Relaxed structures: InN

In InN, one In atom in 18 was replaced by Mg, Zn or Eu. All runs used one cell of 36 atoms, in which the atoms and the lattice relaxed.

Mg substituting for In in InN (P63mc), 1 in 18, relaxed in PBE (VASP):
{"group": "R3m", "cell": {"a": 10.714, "c": 17.315}, "sites": [["In", "3a", 0, 0, 0.0559], ["In", "3a", 0, 0, 0.3904], ["In", "9b", 0.2191, 0.1096, 0.5573], ["In", "9b", 0.2213, 0.1107, 0.8871], ["In", "9b", 0.2221, 0.4442, 0.8898], ["In", "18c", 0.0031, 0.3355, 0.3899], ["Mg", "3a", 0, 0, 0.7225], ["N", "3a", 0, 0, 0.2638], ["N", "3a", 0, 0, 0.5997], ["N", "3a", 0, 0, 0.9301], ["N", "9b", 0.2165, 0.1082, 0.7617], ["N", "9b", 0.2218, 0.4435, 0.0968], ["N", "9b", 0.2219, 0.111, 0.0968], ["N", "18c", 0.0006, 0.3337, 0.5965]]}
